Crystal record: In2AlAs3 (Pm)

The starting structure is that of InAs (F-43m), with 1/3 of the In replaced by Al in one ordered arrangement.

VASP relaxed the cell in r2SCAN, with PBE PAW potentials (Al, As, In_d), a 450 eV cutoff, Gaussian smearing of 0.02 eV. That geometry also served for the hybrid HSE06@PBE (GPAW). A copy was also relaxed with PBEsol (VASP).

Computing times, on virtual CPUs of a shared server
Method | k-points | One run
r2SCAN (VASP) | 3×6×2 | not given
r2SCAN (GPAW) | 3×6×2 | 4.7 min on 4 CPUs
PBEsol (VASP) | 3×6×2 | not given
MS2 (GPAW) | 3×6×2 | 4.4 min on 4 CPUs
HSE06@PBE (GPAW) | 2×3×1 | 74 s on 2 CPUs
One run is the wall time to compute the 12-atom cell from scratch, at fixed geometry with those k-points, plus any analysis of its bands, orbitals and charges, which differs between methods.

The crystal is monoclinic (Pm). Its primitive cell in extended XYZ format, in Å:
12
Lattice="7.299 0 0.0054 0 4.2129 0 0.0013 0 10.3185" pbc="T T T"
Al 6.066 2.106 9.464
Al 3.67 2.106 2.583
As 7.186 0 10.205
As 3.773 2.106 0.114
As 2.439 0 6.921
As 1.317 2.106 3.364
As 6.074 2.106 6.996
As 4.767 0 3.379
In 2.453 0 9.536
In 1.211 2.106 6.011
In 7.276 0 2.519
In 4.871 0 6.015

Al has 4 As at 2.47 to 2.50 Å; In has 4 As at 2.60 to 2.65 Å.

Property | r2SCAN | HSE06@PBE | PBEsol
Band gap (eV) | 0.76 | 0.97 | 0.24
Formation energy (eV/atom) | −0.457 | n/a | −0.261
Volume per atom (Å³) | 26.44 | n/a | 26.29
Harmonic-mean electron mass (m_e) | 0.057 | n/a | n/a
Harmonic-mean hole mass (m_e) | 0.13 | n/a | n/a

In r2SCAN the gap is direct; the valence edge is mainly As p; the conduction edge is mainly As s and In s. The tight-binding model GFN1-xTB has no result, as it failed a test of convergence.

At 0 K, the machine-learned potential MACE-MPA-0 finds no imaginary vibration in a supercell of 24 atoms.